Orthorhombic Li2MnBr2Cl2 from first principles

This crystal was modelled from Li2MnBr4 (Cmmm) by making a 1 + 1 superlattice of Br and Cl (100) planes.

Method
The geometry is from PBEsol (VASP, 520 eV cutoff) under symmetry constraints. Single-point runs followed with the hybrid HSE06 (our DFT code). Values from the machine-learned potential SevenNet-l3i5 follow a separate relaxation.

Computing times, on virtual CPUs of a shared AMD EPYC server
Method | k-points | One run
PBEsol (VASP) | 7×4×4 | not given
r2SCAN (our DFT code) | 7×4×4 | 25 s on 1 CPU
HISS (our DFT code) | 4×2×2 | 44 s on 1 CPU
HSE06 (our DFT code) | 4×2×2 | 42 s on 1 CPU
HSE06+BSE (VASP) | 6×4×4 | not given
SevenNet-l3i5 | n/a | under 1 s on 1 CPU
PBEsol+DMFT (w2dynamics) | 10×6×6 | not given
One run is the wall time to compute the 7-atom cell from scratch, at fixed geometry with those k-points, plus any analysis of its bands, orbitals and charges, which differs between methods. The time of a method with +BSE in its name includes its semilocal bands and screening, but not the run whose gap it borrows. DMFT's k-points and times are for primitive cells, which can have fewer atoms, and one run covers its bands and all the iterations of its loop.

The formation energy's elemental references include the Br2 molecule and antiferromagnetic fcc Mn. Bulk Li2MnBr2Cl2 (1 + 1 superlattice) was computed with parallel spins. At its relaxed geometry under PBEsol, the lower of two antiparallel starts ends within 15 meV per magnetic atom, so the true order is left open.

Properties
Property | PBEsol | HSE06 | SevenNet-l3i5
Band gap (eV) | 1.57 | 4.45 | n/a
Formation energy (eV/atom) | −1.420 | n/a | −1.425
Spin moment per atom (μB) | 0.71 | 0.71 | n/a
Volume per atom (Å³) | 21.10 | n/a | 22.61

In PBEsol the valence edge is mainly Mn d and Br p; the conduction edge is mainly Mn d. Dynamical mean-field theory (PBEsol+DMFT in w2dynamics; U = 6.8 eV and J = 0.76 eV on Mn d; a static U of 3 eV on Br p and 4 eV on Cl p) describes the paramagnet at 600 K. Such results depend on U and J, and a gap is typically 0.6 eV off. The paramagnet is an insulator, whose states are 39% Mn d just below the gap and 85% just above. It has a gap of about 5.1 eV and unscreened d moments of up to 4.9 μB. Excitons were added by the Bethe-Salpeter equation (HSE06+BSE, in VASP), on r2SCAN bands moved rigidly to the gap of HSE06. In tests, such excitons' binding energies lay 10 to 90% above those of published calculations. The ions are held still. In a polar crystal their screening weakens the real binding, at times severalfold if it is well under 1 eV. In a magnet the binding energy is rough, and excitons that flip a spin are left out. The equation's k-mesh and limited bands can put its refractive index 5% off, or 10% near the absorption edge. HSE06's gap is often 1 to 3 eV too narrow in a wide-gap crystal, and about 1 eV in a thin film, which puts the excitons too low by as much, and an index up to 15% too high. In HSE06+BSE, the lowest direct exciton's binding energy is 1.15 eV, the lowest bright exciton's energy is 4.87 eV and the mean refractive index at 589 nm is 1.88. The binding energy counts from the smallest direct gap, and that exciton is dark or weak.

Stability
At 0 K, PBEsol finds no imaginary vibration at the zone centre.

Structure
The crystal is orthorhombic (Cmmm). Its primitive cell in fractional coordinates:
a, b, c = 3.744, 6.389, 6.389 Å; α, β, γ = 75.09°, 90°, 90°
Li 0 0.5 0
Li 0 0 0.5
Mn 0.5 0.5 0.5
Cl 0 0.7185 0.2815
Cl 0 0.2815 0.7185
Br 0.5 0.759 0.759
Br 0.5 0.241 0.241